Computed properties of GeBiSbTe4 (Cm)

The starting structure is that of GeSb2Te4 (R3m), with 1/2 of the Sb replaced by Bi in one ordered arrangement.

How was it computed?
We optimised the atoms and lattice with plane-wave rev-vdW-DF2 in Quantum ESPRESSO, keeping the symmetry. We then ran r2SCAN (VASP) on the result.

Computing times, on virtual CPUs of a shared server
Method | k-points | One run
rev-vdW-DF2 (Quantum ESPRESSO) | 5×3×5 | 9.3 min on 16 CPUs
r2SCAN (VASP) | 5×3×5 | not given
One run is the wall time to compute the 14-atom cell from scratch, at fixed geometry with those k-points, plus any analysis of its bands, orbitals and charges, which differs between methods.

Spin-orbit coupling is left out of the properties listed below, though the crystal holds Bi and Te. In r2SCAN, the valence edge lies off the points of symmetry and was only roughly located, which at times puts the hole mass 10% or more off.

Where are the atoms?
data_GeBiSbTe4
_symmetry_space_group_name_H-M 'Cm'
_symmetry_Int_Tables_number 8
_cell_length_a 27.872
_cell_length_b 4.322
_cell_length_c 7.488
_cell_angle_alpha 90
_cell_angle_beta 95.12
_cell_angle_gamma 90
loop_
_atom_site_label
_atom_site_fract_x
_atom_site_fract_y
_atom_site_fract_z
Ge1 0.8544 0 0.2859
Ge2 0.3543 0 0.7835
Sb1 0.4919 0 0.4955
Sb2 0.1457 0 0.7172
Te1 0.3034 0 0.4348
Te2 0.2048 0 0.0649
Te3 0.0659 0 0.3634
Te4 0.4315 0 0.1465
Te5 0.8049 0 0.9344
Te6 0.7054 0 0.5717
Te7 0.5684 0 0.8478
Te8 0.9313 0 0.6411
Bi1 0.6398 0 0.2124
Bi2 0.9984 0 0.001

Ge has 6 Te at 2.85 to 3.31 Å; Bi has 6 Te at 3.09 to 3.26 Å; Sb has 6 Te at 2.95 to 3.30 Å.

What does the calculation predict?
Band gap (eV): r2SCAN gives 0.34
Formation energy (eV/atom): rev-vdW-DF2 gives −0.148
Volume per atom (Å³): rev-vdW-DF2 gives 32.09
Harmonic-mean hole mass (m_e): r2SCAN gives 0.37